Relaxed structures: MgCdPt2In2

In MgCdPt2In2, every Mg atom was replaced by Al, Sc or Ag. Each began in the structure of MgCdPt2In2, and the atoms and the lattice relaxed within its symmetry.

MgCdPt2In2 (P-4m2), relaxed in BEEF-vdW (VASP) (doubtful: the k-mesh, or the interpolation on it, may be too coarse):
{"group": "P-4m2", "cell": {"a": 4.601, "c": 6.429}, "sites": [["Cd", "1a", 0, 0, 0], ["In", "1b", 0.5, 0.5, 0], ["In", "1d", 0, 0, 0.5], ["Mg", "1c", 0.5, 0.5, 0.5], ["Pt", "2g", 0, 0.5, 0.7406]]}

MgCdPt2In2 (P-4m2), relaxed in r2SCAN+SOC (our DFT code) (doubtful: the k-mesh, or the interpolation on it, may be too coarse):
{"group": "P-4m2", "cell": {"a": 4.499, "c": 6.319}, "sites": [["Cd", "1a", 0, 0, 0], ["In", "1b", 0.5, 0.5, 0], ["In", "1d", 0, 0, 0.5], ["Mg", "1c", 0.5, 0.5, 0.5], ["Pt", "2g", 0, 0.5, 0.7445]]}

MgCdPt2In2 (P-4m2), relaxed in vdW-DF-cx (SIESTA) (doubtful: the k-mesh, or the interpolation on it, may be too coarse):
{"group": "P-4m2", "cell": {"a": 4.517, "c": 6.339}, "sites": [["Cd", "1a", 0, 0, 0], ["In", "1b", 0.5, 0.5, 0], ["In", "1d", 0, 0, 0.5], ["Mg", "1c", 0.5, 0.5, 0.5], ["Pt", "2g", 0, 0.5, 0.7449]]}

AlCdPt2In2 (P-4m2), relaxed in PBEsol (our DFT code):
{"group": "P-4m2", "cell": {"a": 4.409, "c": 6.281}, "sites": [["Al", "1c", 0.5, 0.5, 0.5], ["Cd", "1a", 0, 0, 0], ["In", "1b", 0.5, 0.5, 0], ["In", "1d", 0, 0, 0.5], ["Pt", "2g", 0, 0.5, 0.7297]]}

AlCdPt2In2 (P-4m2), relaxed in r2SCAN+SOC (our DFT code):
{"group": "P-4m2", "cell": {"a": 4.431, "c": 6.294}, "sites": [["Al", "1c", 0.5, 0.5, 0.5], ["Cd", "1a", 0, 0, 0], ["In", "1b", 0.5, 0.5, 0], ["In", "1d", 0, 0, 0.5], ["Pt", "2g", 0, 0.5, 0.7289]]}

ScCdPt2In2 (P-4m2), relaxed in PBEsol (our DFT code):
{"group": "P-4m2", "cell": {"a": 4.504, "c": 6.329}, "sites": [["Cd", "1a", 0, 0, 0], ["In", "1b", 0.5, 0.5, 0], ["In", "1d", 0, 0, 0.5], ["Pt", "2g", 0, 0.5, 0.7425], ["Sc", "1c", 0.5, 0.5, 0.5]]}

ScCdPt2In2 (P-4m2), relaxed in r2SCAN+SOC (our DFT code):
{"group": "P-4m2", "cell": {"a": 4.527, "c": 6.375}, "sites": [["Cd", "1a", 0, 0, 0], ["In", "1b", 0.5, 0.5, 0], ["In", "1d", 0, 0, 0.5], ["Pt", "2g", 0, 0.5, 0.7422], ["Sc", "1c", 0.5, 0.5, 0.5]]}

CdAgPt2In2 (P-4m2), relaxed in PBEsol (our DFT code) (doubtful: the k-mesh, or the interpolation on it, may be too coarse):
{"group": "P-4m2", "cell": {"a": 4.429, "c": 6.385}, "sites": [["Ag", "1c", 0.5, 0.5, 0.5], ["Cd", "1a", 0, 0, 0], ["In", "1b", 0.5, 0.5, 0], ["In", "1d", 0, 0, 0.5], ["Pt", "2g", 0, 0.5, 0.7508]]}

CdAgPt2In2 (P-4m2), relaxed in BEEF-vdW (VASP) (doubtful: the k-mesh, or the interpolation on it, may be too coarse):
{"group": "P-4m2", "cell": {"a": 4.558, "c": 6.577}, "sites": [["Ag", "1c", 0.5, 0.5, 0.5], ["Cd", "1a", 0, 0, 0], ["In", "1b", 0.5, 0.5, 0], ["In", "1d", 0, 0, 0.5], ["Pt", "2g", 0, 0.5, 0.7524]]}

CdAgPt2In2 (P-4m2), relaxed in r2SCAN+SOC (our DFT code) (doubtful: the k-mesh, or the interpolation on it, may be too coarse):
{"group": "P-4m2", "cell": {"a": 4.466, "c": 6.396}, "sites": [["Ag", "1c", 0.5, 0.5, 0.5], ["Cd", "1a", 0, 0, 0], ["In", "1b", 0.5, 0.5, 0], ["In", "1d", 0, 0, 0.5], ["Pt", "2g", 0, 0.5, 0.7511]]}

CdAgPt2In2 (P-4m2), relaxed in HSE06 (our DFT code) (doubtful: the k-mesh, or the interpolation on it, may be too coarse):
{"group": "P-4m2", "cell": {"a": 4.504, "c": 6.359}, "sites": [["Ag", "1c", 0.5, 0.5, 0.5], ["Cd", "1a", 0, 0, 0], ["In", "1b", 0.5, 0.5, 0], ["In", "1d", 0, 0, 0.5], ["Pt", "2g", 0, 0.5, 0.7523]]}

CdAgPt2In2 (P-4m2), relaxed in optB88-vdW (CP2K) (doubtful: the k-mesh, or the interpolation on it, may be too coarse):
{"group": "P-4m2", "cell": {"a": 4.533, "c": 6.52}, "sites": [["Ag", "1c", 0.5, 0.5, 0.5], ["Cd", "1a", 0, 0, 0], ["In", "1b", 0.5, 0.5, 0], ["In", "1d", 0, 0, 0.5], ["Pt", "2g", 0, 0.5, 0.7518]]}

CdAgPt2In2 (P-4m2), relaxed in vdW-DF-cx (SIESTA) (doubtful: the k-mesh, or the interpolation on it, may be too coarse):
{"group": "P-4m2", "cell": {"a": 4.465, "c": 6.422}, "sites": [["Ag", "1c", 0.5, 0.5, 0.5], ["Cd", "1a", 0, 0, 0], ["In", "1b", 0.5, 0.5, 0], ["In", "1d", 0, 0, 0.5], ["Pt", "2g", 0, 0.5, 0.7508]]}

AlCdPt2In2 (P-4m2), held on the lattice of MgCdPt2In2, relaxed in r2SCAN (our DFT code):
{"group": "P-4m2", "cell": {"a": 4.503, "c": 6.325}, "sites": [["Al", "1c", 0.5, 0.5, 0.5], ["Cd", "1a", 0, 0, 0], ["In", "1b", 0.5, 0.5, 0], ["In", "1d", 0, 0, 0.5], ["Pt", "2g", 0, 0.5, 0.7271]]}

AlCdPt2In2 (P-4m2), held on the lattice of MgCdPt2In2, relaxed in PBEsol (our DFT code):
{"group": "P-4m2", "cell": {"a": 4.48, "c": 6.292}, "sites": [["Al", "1c", 0.5, 0.5, 0.5], ["Cd", "1a", 0, 0, 0], ["In", "1b", 0.5, 0.5, 0], ["In", "1d", 0, 0, 0.5], ["Pt", "2g", 0, 0.5, 0.7283]]}

AlCdPt2In2 (P-4m2), held on the lattice of MgCdPt2In2, relaxed in r2SCAN+SOC (our DFT code):
{"group": "P-4m2", "cell": {"a": 4.498, "c": 6.32}, "sites": [["Al", "1c", 0.5, 0.5, 0.5], ["Cd", "1a", 0, 0, 0], ["In", "1b", 0.5, 0.5, 0], ["In", "1d", 0, 0, 0.5], ["Pt", "2g", 0, 0.5, 0.7275]]}
